Relaxed structures: Sc2PbS4

In Sc2PbS4, every S atom was replaced by Se or Te. Each began in the structure of Sc2PbS4, and the atoms and the lattice relaxed within its symmetry.

Sc2PbSe4 (Pnma), relaxed in PBE (VASP):
{"group": "Pnma", "cell": {"a": 12.412, "b": 3.941, "c": 14.366}, "sites": [["Pb", "4c", 0.2477, 0.75, 0.679], ["Sc", "4c", 0.0534, 0.75, 0.8876], ["Sc", "4c", 0.0837, 0.75, 0.4083], ["Se", "4c", 0.037, 0.25, 0.2849], ["Se", "4c", 0.0906, 0.75, 0.0718], ["Se", "4c", 0.1226, 0.25, 0.5334], ["Se", "4c", 0.2018, 0.25, 0.8439]]}

Sc2PbSe4 (Pnma), held on the lattice of Sc2PbS4, relaxed in PBE (VASP):
{"group": "Pnma", "cell": {"a": 11.789, "b": 3.781, "c": 13.762}, "sites": [["Pb", "4c", 0.2366, 0.75, 0.6804], ["Sc", "4c", 0.0531, 0.75, 0.8919], ["Sc", "4c", 0.0814, 0.75, 0.408], ["Se", "4c", 0.0302, 0.25, 0.2845], ["Se", "4c", 0.0975, 0.75, 0.0752], ["Se", "4c", 0.1299, 0.25, 0.5334], ["Se", "4c", 0.204, 0.25, 0.848]]}
